Relaxed structures: PuAs

In PuAs, a fraction x of the As atoms was replaced by P. Every composition used one cell of 8 atoms with 4 of these sites, and the atoms and the lattice relaxed.

PuAs (Fm-3m), spin-polarized, relaxed in PBEsol (our DFT code):
{"group": "Fm-3m", "cell": {"a": 5.761}, "sites": [["As", "4b", 0, 0, 0.5], ["Pu", "4a", 0, 0, 0]]}

PuAs (Fm-3m), spin-polarized, relaxed in BEEF-vdW (VASP):
{"group": "Fm-3m", "cell": {"a": 5.919}, "sites": [["As", "4b", 0, 0, 0.5], ["Pu", "4a", 0, 0, 0]]}

PuAs (Fm-3m), spin-polarized, relaxed in HSE12s (our DFT code):
{"group": "Fm-3m", "cell": {"a": 5.934}, "sites": [["As", "4b", 0, 0, 0.5], ["Pu", "4a", 0, 0, 0]]}

Pu4As3P (Pm-3m), spin-polarized, relaxed in r2SCAN (our DFT code):
{"group": "Pm-3m", "cell": {"a": 5.87}, "sites": [["As", "3d", 0, 0, 0.5], ["P", "1b", 0.5, 0.5, 0.5], ["Pu", "1a", 0, 0, 0], ["Pu", "3c", 0, 0.5, 0.5]]}

Pu2AsP (P4/mmm), spin-polarized, relaxed in PBEsol (our DFT code):
{"group": "P4/mmm", "cell": {"a": 4.012, "c": 5.673}, "sites": [["As", "1b", 0, 0, 0.5], ["P", "1c", 0.5, 0.5, 0], ["Pu", "1a", 0, 0, 0], ["Pu", "1d", 0.5, 0.5, 0.5]]}

Pu2AsP (P4/mmm), spin-polarized, relaxed in BEEF-vdW (VASP):
{"group": "P4/mmm", "cell": {"a": 4.116, "c": 5.821}, "sites": [["As", "1b", 0, 0, 0.5], ["P", "1c", 0.5, 0.5, 0], ["Pu", "1a", 0, 0, 0], ["Pu", "1d", 0.5, 0.5, 0.5]]}

Pu2AsP (P4/mmm), spin-polarized, relaxed in r2SCAN (our DFT code):
{"group": "P4/mmm", "cell": {"a": 4.112, "c": 5.822}, "sites": [["As", "1b", 0, 0, 0.5], ["P", "1c", 0.5, 0.5, 0], ["Pu", "1a", 0, 0, 0], ["Pu", "1d", 0.5, 0.5, 0.5]]}

Pu2AsP (P4/mmm), spin-polarized, relaxed in HSE12s (our DFT code):
{"group": "P4/mmm", "cell": {"a": 4.129, "c": 5.869}, "sites": [["As", "1b", 0, 0, 0.5], ["P", "1c", 0.5, 0.5, 0], ["Pu", "1a", 0, 0, 0], ["Pu", "1d", 0.5, 0.5, 0.5]]}

Pu4AsP3 (Pm-3m), spin-polarized, relaxed in r2SCAN (our DFT code):
{"group": "Pm-3m", "cell": {"a": 5.768}, "sites": [["As", "1b", 0.5, 0.5, 0.5], ["P", "3d", 0, 0, 0.5], ["Pu", "1a", 0, 0, 0], ["Pu", "3c", 0, 0.5, 0.5]]}

PuP (Fm-3m), spin-polarized, relaxed in PBEsol (our DFT code):
{"group": "Fm-3m", "cell": {"a": 5.573}, "sites": [["P", "4b", 0, 0, 0.5], ["Pu", "4a", 0, 0, 0]]}

PuP (Fm-3m), spin-polarized, relaxed in BEEF-vdW (VASP):
{"group": "Fm-3m", "cell": {"a": 5.715}, "sites": [["P", "4b", 0, 0, 0.5], ["Pu", "4a", 0, 0, 0]]}

PuP (Fm-3m), spin-polarized, relaxed in LDA (our DFT code):
{"group": "Fm-3m", "cell": {"a": 5.518}, "sites": [["P", "4b", 0, 0, 0.5], ["Pu", "4a", 0, 0, 0]]}

PuP (Fm-3m), spin-polarized, relaxed in r2SCAN (our DFT code):
{"group": "Fm-3m", "cell": {"a": 5.725}, "sites": [["P", "4b", 0, 0, 0.5], ["Pu", "4a", 0, 0, 0]]}
